Relaxed structures: Sb4S2SeTe3

In Sb4S2SeTe3, every Sb atom was replaced by Sc, In or Bi. Each began in the structure of Sb4S2SeTe3, and the atoms and the lattice relaxed within its symmetry.

Sb4S2SeTe3 (Imm2), unstable to distortion according to a learned potential, relaxed in PBEsol (VASP):
{"group": "Imm2", "cell": {"a": 4.245, "b": 5.966, "c": 21.694}, "sites": [["S", "2a", 0, 0, 0.1123], ["S", "2a", 0, 0, 0.6845], ["Sb", "2b", 0, 0.5, 0.1117], ["Sb", "2b", 0, 0.5, 0.308], ["Sb", "2b", 0, 0.5, 0.6852], ["Sb", "2b", 0, 0.5, 0.9], ["Se", "2b", 0, 0.5, 0.5016], ["Te", "2a", 0, 0, 0.2931], ["Te", "2a", 0, 0, 0.4985], ["Te", "2a", 0, 0, 0.905]]}

Sb4S2SeTe3 (Imm2), unstable to distortion according to a learned potential, relaxed in BEEF-vdW (VASP):
{"group": "Imm2", "cell": {"a": 4.271, "b": 6.071, "c": 23.524}, "sites": [["S", "2a", 0, 0, 0.1183], ["S", "2a", 0, 0, 0.6783], ["Sb", "2b", 0, 0.5, 0.1131], ["Sb", "2b", 0, 0.5, 0.3154], ["Sb", "2b", 0, 0.5, 0.6876], ["Sb", "2b", 0, 0.5, 0.9008], ["Se", "2b", 0, 0.5, 0.4978], ["Te", "2a", 0, 0, 0.2914], ["Te", "2a", 0, 0, 0.4908], ["Te", "2a", 0, 0, 0.9065]]}

Sc4S2SeTe3 (Imm2), unstable to distortion according to a learned potential, relaxed in PBEsol (VASP):
{"group": "Imm2", "cell": {"a": 3.862, "b": 5.257, "c": 22.672}, "sites": [["S", "2a", 0, 0, 0.1218], ["S", "2a", 0, 0, 0.6951], ["Sc", "2b", 0, 0.5, 0.1213], ["Sc", "2b", 0, 0.5, 0.2687], ["Sc", "2b", 0, 0.5, 0.6956], ["Sc", "2b", 0, 0.5, 0.9272], ["Se", "2b", 0, 0.5, 0.4846], ["Te", "2a", 0, 0, 0.2992], ["Te", "2a", 0, 0, 0.522], ["Te", "2a", 0, 0, 0.8646]]}

Sc4S2SeTe3 (Imm2), unstable to distortion according to a learned potential, relaxed in BEEF-vdW (VASP):
{"group": "Imm2", "cell": {"a": 3.976, "b": 5.313, "c": 23.592}, "sites": [["S", "2a", 0, 0, 0.1223], ["S", "2a", 0, 0, 0.6949], ["Sc", "2b", 0, 0.5, 0.1222], ["Sc", "2b", 0, 0.5, 0.2702], ["Sc", "2b", 0, 0.5, 0.6925], ["Sc", "2b", 0, 0.5, 0.9343], ["Se", "2b", 0, 0.5, 0.4861], ["Te", "2a", 0, 0, 0.2891], ["Te", "2a", 0, 0, 0.5244], ["Te", "2a", 0, 0, 0.8639]]}

In4S2SeTe3 (Imm2), unstable to distortion according to a learned potential, relaxed in PBEsol (VASP):
{"group": "Imm2", "cell": {"a": 4.093, "b": 5.718, "c": 21.997}, "sites": [["In", "2b", 0, 0.5, 0.1114], ["In", "2b", 0, 0.5, 0.2889], ["In", "2b", 0, 0.5, 0.6911], ["In", "2b", 0, 0.5, 0.9049], ["S", "2a", 0, 0, 0.1199], ["S", "2a", 0, 0, 0.696], ["Se", "2b", 0, 0.5, 0.5011], ["Te", "2a", 0, 0, 0.2958], ["Te", "2a", 0, 0, 0.5062], ["Te", "2a", 0, 0, 0.8847]]}

In4S2SeTe3 (Imm2), unstable to distortion according to a learned potential, relaxed in BEEF-vdW (VASP):
{"group": "Imm2", "cell": {"a": 4.223, "b": 5.824, "c": 23.037}, "sites": [["In", "2b", 0, 0.5, 0.1124], ["In", "2b", 0, 0.5, 0.2877], ["In", "2b", 0, 0.5, 0.6925], ["In", "2b", 0, 0.5, 0.9078], ["S", "2a", 0, 0, 0.1243], ["S", "2a", 0, 0, 0.6946], ["Se", "2b", 0, 0.5, 0.5008], ["Te", "2a", 0, 0, 0.2937], ["Te", "2a", 0, 0, 0.5064], ["Te", "2a", 0, 0, 0.88]]}

Bi4S2SeTe3 (Imm2), unstable to distortion according to a learned potential, relaxed in PBEsol (VASP):
{"group": "Imm2", "cell": {"a": 4.339, "b": 6.025, "c": 22.622}, "sites": [["Bi", "2b", 0, 0.5, 0.1073], ["Bi", "2b", 0, 0.5, 0.3169], ["Bi", "2b", 0, 0.5, 0.6842], ["Bi", "2b", 0, 0.5, 0.8979], ["S", "2a", 0, 0, 0.1111], ["S", "2a", 0, 0, 0.6805], ["Se", "2b", 0, 0.5, 0.5029], ["Te", "2a", 0, 0, 0.2898], ["Te", "2a", 0, 0, 0.4953], ["Te", "2a", 0, 0, 0.9142]]}

Bi4S2SeTe3 (Imm2), unstable to distortion according to a learned potential, relaxed in BEEF-vdW (VASP):
{"group": "Imm2", "cell": {"a": 4.426, "b": 6.179, "c": 23.703}, "sites": [["Bi", "2b", 0, 0.5, 0.1084], ["Bi", "2b", 0, 0.5, 0.3178], ["Bi", "2b", 0, 0.5, 0.6863], ["Bi", "2b", 0, 0.5, 0.9003], ["S", "2a", 0, 0, 0.116], ["S", "2a", 0, 0, 0.6771], ["Se", "2b", 0, 0.5, 0.4995], ["Te", "2a", 0, 0, 0.2908], ["Te", "2a", 0, 0, 0.4925], ["Te", "2a", 0, 0, 0.9113]]}

In4S2SeTe3 (Imm2), held on the lattice of Sb4S2SeTe3, relaxed in r2SCAN (VASP):
{"group": "Imm2", "cell": {"a": 4.214, "b": 5.995, "c": 23.212}, "sites": [["In", "2b", 0, 0.5, 0.115], ["In", "2b", 0, 0.5, 0.2886], ["In", "2b", 0, 0.5, 0.6968], ["In", "2b", 0, 0.5, 0.9031], ["S", "2a", 0, 0, 0.1317], ["S", "2a", 0, 0, 0.7049], ["Se", "2b", 0, 0.5, 0.4916], ["Te", "2a", 0, 0, 0.2958], ["Te", "2a", 0, 0, 0.4941], ["Te", "2a", 0, 0, 0.8785]]}

In4S2SeTe3 (Imm2), held on the lattice of Sb4S2SeTe3, relaxed in PBEsol (VASP):
{"group": "Imm2", "cell": {"a": 4.246, "b": 5.966, "c": 21.691}, "sites": [["In", "2b", 0, 0.5, 0.1128], ["In", "2b", 0, 0.5, 0.2915], ["In", "2b", 0, 0.5, 0.6889], ["In", "2b", 0, 0.5, 0.9034], ["S", "2a", 0, 0, 0.1188], ["S", "2a", 0, 0, 0.6985], ["Se", "2b", 0, 0.5, 0.4973], ["Te", "2a", 0, 0, 0.2968], ["Te", "2a", 0, 0, 0.5038], ["Te", "2a", 0, 0, 0.8882]]}

In4S2SeTe3 (Imm2), held on the lattice of Sb4S2SeTe3, relaxed in BEEF-vdW (VASP):
{"group": "Imm2", "cell": {"a": 4.271, "b": 6.072, "c": 23.521}, "sites": [["In", "2b", 0, 0.5, 0.1127], ["In", "2b", 0, 0.5, 0.2866], ["In", "2b", 0, 0.5, 0.6987], ["In", "2b", 0, 0.5, 0.9032], ["S", "2a", 0, 0, 0.1343], ["S", "2a", 0, 0, 0.711], ["Se", "2b", 0, 0.5, 0.4791], ["Te", "2a", 0, 0, 0.299], ["Te", "2a", 0, 0, 0.4933], ["Te", "2a", 0, 0, 0.882]]}
